Computed properties of Mn3IrP (P-4m2)

This crystal was modelled from Mn3IrN (Pm-3m) by replacing N by P.

Structure relaxed by PBE in the program VASP. Also run on that structure: r2SCAN (VASP).

Computing times, on virtual CPUs of a shared server
Method | k-points | One run
PBE (VASP) | 8×8×4 | 3.5 min on 6 CPUs
r2SCAN (VASP) | 8×8×4 | 9.2 min on 4 CPUs
HSE06 (VASP) | 5×5×2 | 20 min on 16 CPUs
One run is the wall time to compute the 10-atom cell from scratch, at fixed geometry with those k-points, plus any analysis of its bands, orbitals and charges, which differs between methods.

An atom moved by 0.9 Å as the cell relaxed, so its bonds may not be those that it was built with. The cell's proportions changed by 31% as it relaxed. A machine-learned potential finds that this structure, once disturbed, distorts and gains at least 391 meV per atom. The density of states is a broadened average over interpolated bands, and can be 20% or more from the value at the Fermi level itself. The formation energy's elemental references include antiferromagnetic fcc Mn and orthorhombic P. Bulk Mn3IrP was computed with one antiparallel order, which can lower its symmetry. At its relaxed geometry under PBE, the parallel order ends about 115 meV per magnetic atom higher, and no other order was tried.

Tetragonal, P-4m2 (No. 115), with a = 3.939 Å, c = 5.164 Å
P 1c (1/2, 1/2, 1/2)
Mn 2g (0, 1/2, 0.299), 1b (1/2, 1/2, 0)
Ir 1a (0, 0, 0)

In PBE it is unstable against its elements.

Property | PBE | r2SCAN
Formation energy (eV/atom) | 0.155 | n/a
Volume per atom (Å³) | 16.02 | n/a
Density of states within 0.4 eV of E_F (states/eV per atom) | 0.95 | 0.62

It has no band gap in PBE, and the states at the Fermi level are mainly Mn d. The machine-learned potential MACE-MPA-0 has no result, as it relaxes the crystal to another structure.